Relaxed structures: Mg2GeO4

In Mg2GeO4, a fraction x of the Mg atoms was replaced by Zn. Every composition used one cell of 14 atoms with 4 of these sites, and the atoms and the lattice relaxed.

Mg2GeO4 (Fd-3m), relaxed in MN15 (VASP):
{"group": "Fd-3m", "origin": 2, "cell": {"a": 8.257}, "sites": [["Ge", "8b", 0.125, 0.125, 0.625], ["Mg", "16c", 0, 0, 0], ["O", "32e", 0.0007, 0.0007, 0.7493]]}

Mg3ZnGe2O8 (R-3m), relaxed in HSE06 (VASP):
{"group": "R-3m", "cell": {"a": 5.865, "c": 14.248}, "sites": [["Ge", "6c", 0, 0, 0.1251], ["Mg", "9e", 0, 0.5, 0], ["O", "6c", 0, 0, 0.2497], ["O", "18h", 0.0045, 0.5023, 0.749], ["Zn", "3b", 0, 0, 0.5]]}

Mg3ZnGe2O8 (R-3m), relaxed in WC (SIESTA):
{"group": "R-3m", "cell": {"a": 5.91, "c": 14.338}, "sites": [["Ge", "6c", 0, 0, 0.1255], ["Mg", "9e", 0, 0.5, 0], ["O", "6c", 0, 0, 0.2515], ["O", "18h", 0.0005, 0.5002, 0.7491], ["Zn", "3b", 0, 0, 0.5]]}

MgZnGeO4 (Imma), relaxed in r2SCAN+D3(BJ)-ATM (our DFT code):
{"group": "Imma", "cell": {"a": 5.822, "b": 5.88, "c": 8.268}, "sites": [["Ge", "4e", 0, 0.25, 0.1244], ["Mg", "4b", 0, 0, 0.5], ["O", "8h", 0, 0.0043, 0.2502], ["O", "8i", 0.2492, 0.25, 0.498], ["Zn", "4d", 0.25, 0.25, 0.75]]}

MgZnGeO4 (Imma), relaxed in MN15 (VASP):
{"group": "Imma", "cell": {"a": 5.833, "b": 5.897, "c": 8.29}, "sites": [["Ge", "4e", 0, 0.25, 0.1244], ["Mg", "4b", 0, 0, 0.5], ["O", "8h", 0, 0.0056, 0.2495], ["O", "8i", 0.2496, 0.25, 0.0023], ["Zn", "4d", 0.25, 0.25, 0.75]]}

MgZnGeO4 (Imma), relaxed in HSE06 (VASP):
{"group": "Imma", "cell": {"a": 5.842, "b": 5.895, "c": 8.295}, "sites": [["Ge", "4e", 0, 0.25, 0.1248], ["Mg", "4b", 0, 0, 0.5], ["O", "8h", 0, 0.0055, 0.2502], ["O", "8i", 0.25, 0.25, 0.003], ["Zn", "4d", 0.25, 0.25, 0.75]]}

MgZnGeO4 (Imma), relaxed in WC (SIESTA):
{"group": "Imma", "cell": {"a": 5.871, "b": 5.929, "c": 8.337}, "sites": [["Ge", "4e", 0, 0.25, 0.876], ["Mg", "4b", 0, 0, 0.5], ["O", "8h", 0, 0.0015, 0.749], ["O", "8i", 0.2469, 0.25, 0.5005], ["Zn", "4c", 0.25, 0.25, 0.25]]}

MgZn3Ge2O8 (R-3m), relaxed in r2SCAN (our DFT code):
{"group": "R-3m", "cell": {"a": 5.865, "c": 14.447}, "sites": [["Ge", "6c", 0, 0, 0.1247], ["Mg", "3b", 0, 0, 0.5], ["O", "6c", 0, 0, 0.2482], ["O", "18h", 0.0017, 0.5009, 0.7514], ["Zn", "9e", 0, 0.5, 0]]}

MgZn3Ge2O8 (R-3m), relaxed in HSE06 (VASP):
{"group": "R-3m", "cell": {"a": 5.876, "c": 14.473}, "sites": [["Ge", "6c", 0, 0, 0.1249], ["Mg", "3b", 0, 0, 0.5], ["O", "6c", 0, 0, 0.2478], ["O", "18h", 0.003, 0.5015, 0.7519], ["Zn", "9e", 0, 0.5, 0]]}

MgZn3Ge2O8 (R-3m), relaxed in WC (SIESTA):
{"group": "R-3m", "cell": {"a": 5.898, "c": 14.501}, "sites": [["Ge", "6c", 0, 0, 0.1246], ["Mg", "3b", 0, 0, 0.5], ["O", "6c", 0, 0, 0.25], ["O", "18h", 0.0018, 0.5009, 0.2492], ["Zn", "9e", 0, 0.5, 0]]}

Zn2GeO4 (Fd-3m), relaxed in r2SCAN+D3(BJ)-ATM (our DFT code):
{"group": "Fd-3m", "origin": 2, "cell": {"a": 8.312}, "sites": [["Ge", "8b", 0.125, 0.125, 0.625], ["O", "32e", 0.0014, 0.0014, 0.7486], ["Zn", "16c", 0, 0, 0]]}

Zn2GeO4 (Fd-3m), relaxed in MN15 (VASP):
{"group": "Fd-3m", "origin": 2, "cell": {"a": 8.326}, "sites": [["Ge", "8b", 0.125, 0.125, 0.625], ["O", "32e", 0.002, 0.002, 0.748], ["Zn", "16c", 0, 0, 0]]}

Zn2GeO4 (Fd-3m), relaxed in HSE06 (VASP):
{"group": "Fd-3m", "origin": 2, "cell": {"a": 8.351}, "sites": [["Ge", "8b", 0.125, 0.125, 0.625], ["O", "32e", 0.0021, 0.0021, 0.7479], ["Zn", "16c", 0, 0, 0]]}

Zn2GeO4 (Fd-3m), relaxed in WC (SIESTA):
{"group": "Fd-3m", "origin": 2, "cell": {"a": 8.36}, "sites": [["Ge", "8b", 0.125, 0.125, 0.625], ["O", "32e", 0.0002, 0.0002, 0.2498], ["Zn", "16c", 0, 0, 0]]}
